Relaxed structures: GaAs

In GaAs, one Ga atom in 24 was replaced by Al or Zn. All runs used one cell of 48 atoms, in which the atoms and the lattice relaxed.

Al substituting for Ga in GaAs (P63mc), 1 in 24, relaxed in PBE (GPAW):
{"group": "R3", "cell": {"a": 14.076, "c": 20.091}, "sites": [["Al", "3a", 0, 0, 0.3332], ["As", "3a", 0, 0, 0.1247], ["As", "3a", 0, 0, 0.4573], ["As", "3a", 0, 0, 0.7914], ["As", "9b", 0, 0.6667, 0.6247], ["As", "9b", 0, 0.5, 0.7914], ["As", "9b", 0, 0.5, 0.1246], ["As", "9b", 0.0001, 0.1667, 0.958], ["As", "9b", 0.1659, 0, 0.2916], ["As", "9b", 0.1667, 0, 0.6247], ["As", "9b", 0.1667, 0.3334, 0.7914], ["Ga", "3a", 0, 0, 0], ["Ga", "3a", 0, 0, 0.6667], ["Ga", "9b", 0, 0.1665, 0.4999], ["Ga", "9b", 0, 0.1667, 0.8333], ["Ga", "9b", 0, 0.6667, 0.5], ["Ga", "9b", 0.0001, 0.5, 0.9999], ["Ga", "9b", 0.1666, 0.3334, 0], ["Ga", "9b", 0.1666, 0.3333, 0.6666], ["Ga", "9b", 0.1667, 0.5, 0.8335]]}

Zn substituting for Ga in GaAs (P63mc), 1 in 24, relaxed in PBE (GPAW):
{"group": "R3", "cell": {"a": 14.065, "c": 20.085}, "sites": [["As", "3a", 0, 0, 0.2898], ["As", "3a", 0, 0, 0.6248], ["As", "3a", 0, 0, 0.9587], ["As", "9b", 0.0001, 0.1646, 0.1249], ["As", "9b", 0.0001, 0.6676, 0.1247], ["As", "9b", 0.0003, 0.1668, 0.4584], ["As", "9b", 0.0008, 0.5001, 0.9578], ["As", "9b", 0.1665, 0.0004, 0.7914], ["As", "9b", 0.1666, 0.334, 0.9575], ["As", "9b", 0.1667, 0.8332, 0.6246], ["Ga", "3a", 0, 0, 0.5001], ["Ga", "3a", 0, 0, 0.8342], ["Ga", "9b", 0, 0.5006, 0.1666], ["Ga", "9b", 0.0004, 0.1679, 0.0012], ["Ga", "9b", 0.0006, 0.6669, 0.9998], ["Ga", "9b", 0.0014, 0.4992, 0.8328], ["Ga", "9b", 0.1645, 0.0001, 0.3338], ["Ga", "9b", 0.1658, 0.3347, 0.8325], ["Ga", "9b", 0.1666, 0.4996, 0.3333], ["Zn", "3a", 0, 0, 0.167]]}
